Relaxed structures: SiC

Films of SiC with (010) faces were cut to different thicknesses. Each has the bulk's composition, and bare surfaces. Indices refer to the conventional cell of the ordered crystal (Cm). The in-plane lattice was held at the bulk's, and all atoms relaxed.

SiC (Cm), relaxed in PBEsol (VASP):
{"group": "Cm", "cell": {"a": 10.769, "b": 2.955, "c": 5.531, "beta": 101.58}, "sites": [["C", "2a", 0.0097, 0, 0.9778], ["C", "2a", 0.0387, 0, 0.7014], ["C", "2a", 0.2588, 0.5, 0.2398], ["C", "2a", 0.498, 0, 0.5343], ["Si", "2a", 0.0768, 0.5, 0.1888], ["Si", "2a", 0.2142, 0, 0.7194], ["Si", "2a", 0.3203, 0, 0.4176], ["Si", "2a", 0.3335, 0.5, 0.971]]}

The (010) surface of SiC (Cm), 4.4 Å film, relaxed in PBEsol (VASP):
24
Lattice="5.5314 -0.0001 0 -2.1624 10.5494 0 0 0 15.9548" pbc="T T F"
Si 0.589 3.054 5.916
Si -1.084 6.983 5.972
Si 2.441 9.736 6.644
Si 2.563 1.89 6.658
C 2.951 7.849 6.695
C 0.505 4.584 7.123
C -0.795 5.417 7.124
C 2.838 0.043 7.201
C 0.196 0.018 7.977
Si 0.002 1.945 7.977
C 3.668 2.641 7.977
Si 3.375 4.473 7.977
C 1.607 5.227 7.977
Si 1.782 7.128 7.977
Si -0.525 8.136 7.977
C -0.521 10 7.977
C 2.838 0.043 8.754
C 0.505 4.584 8.832
C -0.795 5.417 8.83
Si 2.563 1.89 9.297
C 2.951 7.849 9.259
Si 2.441 9.736 9.31
Si 0.589 3.054 10.039
Si -1.084 6.983 9.983

The (010) surface of SiC (Cm), 5.9 Å film, relaxed in PBEsol (VASP):
32
Lattice="5.5314 -0.0001 0 -2.1624 10.5494 0 0 0 17.4322" pbc="T T F"
Si 0.727 3.12 5.673
C 2.686 7.864 6.405
Si 2.551 1.855 6.516
Si -1.237 7.014 6.46
C -0.741 5.26 6.724
C 0.579 10.543 6.703
C 0.659 4.738 6.806
Si 2.244 9.588 6.818
C -0.579 10.031 7.295
C 0.239 0.074 7.408
C 1.748 5.282 7.473
Si -0.068 1.939 7.567
Si 3.465 4.396 7.595
C 3.661 2.508 7.857
Si 1.836 7.165 7.862
Si -0.195 8.291 7.961
Si 0.887 3.016 9.471
Si 2.917 1.89 9.57
C 2.579 7.783 9.575
Si 2.384 9.671 9.837
Si -1.149 7.214 9.865
C 2.829 0.007 9.959
C -0.842 5.349 10.024
C 0.502 4.757 10.137
Si 3.325 4.313 10.614
C -0.422 10.013 10.626
C 1.66 5.268 10.729
C -1.823 10.535 10.708
Si 1.47 7.13 10.916
Si -0.156 1.74 10.972
C 3.767 2.59 11.027
Si -0.355 8.395 11.759

The (010) surface of SiC (Cm), 7.4 Å film, relaxed in PBEsol (VASP):
40
Lattice="5.5314 -0.0001 0 -2.1624 10.5494 0 0 0 18.9095" pbc="T T F"
Si 0.735 3.137 5.799
Si -1.228 7.064 6.346
C 2.656 7.802 6.394
Si 2.539 1.768 6.63
C -0.729 5.318 6.684
Si 2.263 9.551 6.83
C 0.562 4.719 6.933
C 0.625 10.491 6.902
Si -0.102 1.891 7.651
Si -0.128 8.355 7.792
C 3.669 2.595 7.863
Si 3.579 4.503 7.908
Si 1.811 7.148 7.878
C -1.969 10.517 7.902
C 1.493 5.225 8.024
C -0.397 10.176 8.092
C 2.499 0.032 9.455
Si 2.894 1.945 9.455
Si 0.84 2.91 9.455
C 0.692 4.814 9.455
C -0.928 5.157 9.455
Si -1.167 7.053 9.455
C 2.642 7.783 9.455
Si 2.461 9.788 9.455
C -0.397 10.176 10.818
C 1.493 5.225 10.886
C 3.669 2.595 11.047
Si 3.579 4.503 11.002
Si 1.811 7.148 11.032
C -1.969 10.517 11.008
Si -0.128 8.355 11.118
Si -0.102 1.891 11.259
C 0.562 4.719 11.976
C 0.625 10.491 12.008
Si 2.263 9.551 12.079
C -0.729 5.318 12.225
Si 2.539 1.768 12.28
C 2.656 7.802 12.516
Si -1.228 7.064 12.564
Si 0.735 3.137 13.11
